Computed properties of K2SnI6 (Fm-3m)

K2SnI6 was built from K2SnCl6 (Fm-3m) by replacing Cl by I.

Method
The geometry is from r2SCAN (VASP, 520 eV cutoff) under symmetry constraints. Single-point runs followed with the hybrid HSE06 (VASP). Values from PBEsol (VASP) follow a separate relaxation.

Computing times, on virtual CPUs of a shared Intel Xeon server
Method | k-points | One run
r2SCAN (VASP) | 4×4×4 | not given
r2SCAN (GPAW) | 4×4×4 | 7.5 min on 2 CPUs
PBEsol (VASP) | 4×4×4 | not given
SCAN (VASP) | 4×4×4 | not given
HSE06 (VASP) | 3×3×3 | not given
One run is the wall time to compute the 9-atom cell from scratch, at fixed geometry with those k-points, plus any analysis of its bands, orbitals and charges, which differs between methods.

A machine-learned potential finds that this structure, once disturbed, distorts and gains at least 23 meV per atom. Spin-orbit coupling is left out of the properties listed below, though the crystal holds I. The formation energy's elemental references include the I2 molecule.

Structure
The crystal is cubic (Fm-3m). Its primitive cell in POSCAR format:
K2SnI6
1.0
-4.1098 -4.1098 5.8121
-4.1098 4.1098 5.8121
-8.2196 0 0
I K Sn
6 2 1
Direct
0.753 0.753 0.247
0.753 0.247 0.753
0.247 0.753 0.247
0.247 0.247 0.753
0.247 0.753 0.753
0.753 0.247 0.247
0.75 0.75 0.75
0.25 0.25 0.25
0 0 0

Sn has 6 I at 2.87 Å.

Properties
Band gap (eV): r2SCAN gives 0.30, HSE06 gives 0.77, PBEsol gives 0.00
Formation energy (eV/atom): r2SCAN gives −1.114, PBEsol gives −1.020
Volume per atom (Å³): r2SCAN gives 43.63, PBEsol gives 41.18
Harmonic-mean electron mass (m_e): r2SCAN gives 0.217
Highest TO phonon at Γ (cm⁻¹): PBEsol gives 162

In r2SCAN the gap is direct; the valence edge is mainly I p; the conduction edge is mainly I p and Sn s.

Stability
At 0 K, PBEsol finds it unstable, with imaginary vibration at the zone centre (down to 33i cm⁻¹).